Relaxed structures: AgLaNCl

Biaxial strain was applied to AgLaNCl in the (0001) plane. Positive strain is tensile. The atoms and the rest of the lattice relaxed, so that the only stress is the imposed one.

AgLaNCl (R3m), unstable to distortion according to a learned potential, relaxed in PBEsol (GPAW):
{"group": "R3m", "cell": {"a": 3.829, "c": 18.672}, "sites": [["Ag", "3a", 0, 0, 0.5251], ["Cl", "3a", 0, 0, 0.7484], ["La", "3a", 0, 0, 0.9724], ["N", "3a", 0, 0, 0.2541]]}

AgLaNCl (R3m), +1% biaxial strain in the (0001) plane, relaxed in PBEsol (GPAW):
{"group": "R3m", "cell": {"a": 3.867, "c": 18.468}, "sites": [["Ag", "3a", 0, 0, 0.4748], ["Cl", "3a", 0, 0, 0.2518], ["La", "3a", 0, 0, 0.0278], ["N", "3a", 0, 0, 0.7457]]}

AgLaNCl (R3m), +2% biaxial strain in the (0001) plane, relaxed in PBEsol (GPAW):
{"group": "R3m", "cell": {"a": 3.906, "c": 18.261}, "sites": [["Ag", "3a", 0, 0, 0.5252], ["Cl", "3a", 0, 0, 0.7481], ["La", "3a", 0, 0, 0.9721], ["N", "3a", 0, 0, 0.2546]]}

AgLaNCl (R3m), +3% biaxial strain in the (0001) plane, relaxed in PBEsol (GPAW):
{"group": "R3m", "cell": {"a": 3.944, "c": 18.051}, "sites": [["Ag", "3a", 0, 0, 0.5252], ["Cl", "3a", 0, 0, 0.748], ["La", "3a", 0, 0, 0.9719], ["N", "3a", 0, 0, 0.2549]]}

AgLaNCl (R3m), +3% biaxial strain in the (0001) plane, other dimensions held, relaxed in PBEsol (GPAW):
{"group": "R3m", "cell": {"a": 3.944, "c": 18.674}, "sites": [["Ag", "3a", 0, 0, 0.5281], ["Cl", "3a", 0, 0, 0.7449], ["La", "3a", 0, 0, 0.9718], ["N", "3a", 0, 0, 0.2552]]}
